Relaxed structures: La8GeTe4S3

One point defect at a time was put into La8GeTe4S3: S vacancy; Te vacancy (site 2 of 2); La vacancy (next to 3 S and 3 Te). The perfect cell has 32 atoms. Its lattice was held, and the atoms relaxed.

La8GeTe4S3 (R-3m), relaxed in r2SCAN:
{"group": "R-3m", "cell": {"a": 8.725, "c": 22.204}, "sites": [["Ge", "3a", 0, 0, 0], ["La", "6c", 0, 0, 0.2623], ["La", "18h", 0.0017, 0.5009, 0.261], ["S", "9e", 0, 0.5, 0], ["Te", "3b", 0, 0, 0.5], ["Te", "9d", 0, 0.5, 0.5]]}

La8GeTe4S3 (R-3m), relaxed in PBEsol:
{"group": "R-3m", "cell": {"a": 8.576, "c": 21.908}, "sites": [["Ge", "3a", 0, 0, 0], ["La", "6c", 0, 0, 0.262], ["La", "18h", 0.0036, 0.5018, 0.2605], ["S", "9e", 0, 0.5, 0], ["Te", "3b", 0, 0, 0.5], ["Te", "9d", 0, 0.5, 0.5]]}

La8GeTe4S3 (R-3m), relaxed in r2SCAN+D3(BJ):
{"group": "R-3m", "cell": {"a": 8.675, "c": 22.089}, "sites": [["Ge", "3a", 0, 0, 0], ["La", "6c", 0, 0, 0.2622], ["La", "18h", 0.002, 0.501, 0.2608], ["S", "9e", 0, 0.5, 0], ["Te", "3b", 0, 0, 0.5], ["Te", "9d", 0, 0.5, 0.5]]}

A neutral S vacancy in La8GeTe4S3 (R-3m), 32-atom cell, relaxed in r2SCAN:
{"group": "C2/m", "cell": {"a": 15.112, "b": 8.725, "c": 15.636, "beta": 108.79}, "sites": [["Ge", "2a", 0, 0, 0], ["Ge", "2d", 0, 0.5, 0.5], ["La", "4i", 0.1303, 0.5, 0.8924], ["La", "4i", 0.1312, 0, 0.8915], ["La", "4i", 0.1323, 0.5, 0.3924], ["La", "4i", 0.1358, 0, 0.3909], ["La", "8j", 0.1199, 0.251, 0.1092], ["La", "8j", 0.122, 0.2525, 0.61], ["S", "2b", 0, 0.5, 0], ["S", "4e", 0.25, 0.25, 0], ["S", "4f", 0.25, 0.25, 0.5], ["Te", "4i", 0.2492, 0.5, 0.7504], ["Te", "4i", 0.2497, 0, 0.7501], ["Te", "8j", 0.0001, 0.2495, 0.2502]]}

A neutral S vacancy in La8GeTe4S3 (R-3m), 32-atom cell, relaxed in PBEsol:
{"group": "C2/m", "cell": {"a": 14.853, "b": 8.576, "c": 15.422, "beta": 108.73}, "sites": [["Ge", "2a", 0, 0, 0], ["Ge", "2d", 0, 0.5, 0.5], ["La", "4i", 0.1302, 0.5, 0.8921], ["La", "4i", 0.132, 0, 0.8908], ["La", "4i", 0.133, 0.5, 0.3915], ["La", "4i", 0.1357, 0, 0.3907], ["La", "8j", 0.1205, 0.2526, 0.11], ["La", "8j", 0.1227, 0.2514, 0.6105], ["S", "2b", 0, 0.5, 0], ["S", "4e", 0.25, 0.25, 0], ["S", "4f", 0.25, 0.25, 0.5], ["Te", "4i", 0.2493, 0.5, 0.7502], ["Te", "4i", 0.2495, 0, 0.7499], ["Te", "8j", 0.0001, 0.2494, 0.2505]]}

A neutral Te vacancy (site 2 of 2) in La8GeTe4S3 (R-3m), 32-atom cell, relaxed in r2SCAN:
{"group": "C2/m", "cell": {"a": 15.112, "b": 8.725, "c": 15.636, "beta": 108.79}, "sites": [["Ge", "4i", 0.2498, 0, 0.2489], ["La", "4i", 0.1177, 0, 0.3567], ["La", "4i", 0.1191, 0.5, 0.8597], ["La", "4i", 0.1191, 0.5, 0.3558], ["La", "4i", 0.1199, 0, 0.8576], ["La", "8j", 0.1286, 0.2501, 0.1392], ["La", "8j", 0.1311, 0.2478, 0.6423], ["S", "4i", 0.2478, 0.5, 0.2461], ["S", "8j", 0.0008, 0.2505, 0.7509], ["Te", "2b", 0, 0.5, 0], ["Te", "2c", 0, 0, 0.5], ["Te", "2d", 0, 0.5, 0.5], ["Te", "4e", 0.25, 0.25, 0], ["Te", "4f", 0.25, 0.25, 0.5]]}

A neutral Te vacancy (site 2 of 2) in La8GeTe4S3 (R-3m), 32-atom cell, relaxed in PBEsol:
{"group": "C2/m", "cell": {"a": 14.853, "b": 8.576, "c": 15.422, "beta": 108.73}, "sites": [["Ge", "4i", 0.2496, 0.5, 0.7489], ["La", "4i", 0.1172, 0.5, 0.8578], ["La", "4i", 0.1181, 0, 0.3602], ["La", "4i", 0.1191, 0, 0.8561], ["La", "4i", 0.1204, 0.5, 0.3574], ["La", "8j", 0.1287, 0.2472, 0.6393], ["La", "8j", 0.1301, 0.2534, 0.1416], ["S", "4i", 0.248, 0, 0.746], ["S", "8j", 0.0006, 0.2501, 0.2511], ["Te", "2a", 0, 0, 0], ["Te", "2b", 0, 0.5, 0], ["Te", "2c", 0, 0, 0.5], ["Te", "4e", 0.25, 0.25, 0], ["Te", "4f", 0.25, 0.25, 0.5]]}

A neutral La vacancy (next to 3 S and 3 Te) in La8GeTe4S3 (R-3m), 32-atom cell, relaxed in r2SCAN:
{"group": "R3m", "cell": {"a": 8.725, "c": 44.407}, "sites": [["Ge", "3a", 0, 0, 0.4991], ["Ge", "3a", 0, 0, 0.9994], ["La", "3a", 0, 0, 0.3697], ["La", "3a", 0, 0, 0.6317], ["La", "3a", 0, 0, 0.8724], ["La", "9b", 0.0024, 0.5012, 0.8687], ["La", "9b", 0.1672, 0.3344, 0.7034], ["La", "9b", 0.1673, 0.3345, 0.4623], ["La", "9b", 0.1678, 0.3357, 0.9634], ["S", "9b", 0.0009, 0.5004, 0.0002], ["S", "9b", 0.0168, 0.5084, 0.5015], ["Te", "3a", 0, 0, 0.249], ["Te", "3a", 0, 0, 0.7495], ["Te", "9b", 0.0031, 0.5015, 0.7499], ["Te", "9b", 0.0064, 0.5032, 0.25]]}

A neutral La vacancy (next to 3 S and 3 Te) in La8GeTe4S3 (R-3m), 32-atom cell, relaxed in PBEsol:
{"group": "R3m", "cell": {"a": 8.576, "c": 43.817}, "sites": [["Ge", "3a", 0, 0, 0.4991], ["Ge", "3a", 0, 0, 0.9993], ["La", "3a", 0, 0, 0.37], ["La", "3a", 0, 0, 0.6317], ["La", "3a", 0, 0, 0.8721], ["La", "9b", 0.0011, 0.5005, 0.3702], ["La", "9b", 0.0043, 0.5021, 0.8689], ["La", "9b", 0.1684, 0.3368, 0.4623], ["La", "9b", 0.1687, 0.3375, 0.9632], ["S", "9b", 0.0016, 0.5008, 0.0002], ["S", "9b", 0.0146, 0.5073, 0.5012], ["Te", "3a", 0, 0, 0.2491], ["Te", "3a", 0, 0, 0.7494], ["Te", "9b", 0.0058, 0.5029, 0.7502], ["Te", "9b", 0.0067, 0.5033, 0.25]]}

A neutral La vacancy (next to 3 S and 3 Te) in La8GeTe4S3 (R-3m), 32-atom cell, relaxed in r2SCAN+D3(BJ):
{"group": "R3m", "cell": {"a": 8.675, "c": 44.179}, "sites": [["Ge", "3a", 0, 0, 0.0007], ["Ge", "3a", 0, 0, 0.5009], ["La", "3a", 0, 0, 0.1278], ["La", "3a", 0, 0, 0.3683], ["La", "3a", 0, 0, 0.63], ["La", "9b", 0.0008, 0.5004, 0.6299], ["La", "9b", 0.0015, 0.5008, 0.871], ["La", "9b", 0.0026, 0.5013, 0.37], ["La", "9b", 0.1681, 0.3362, 0.4647], ["S", "9b", 0.1673, 0.3346, 0.3331], ["S", "9b", 0.1743, 0.3486, 0.8321], ["Te", "3a", 0, 0, 0.2505], ["Te", "3a", 0, 0, 0.751], ["Te", "9b", 0.1692, 0.3384, 0.5832], ["Te", "9b", 0.1698, 0.3396, 0.0833]]}
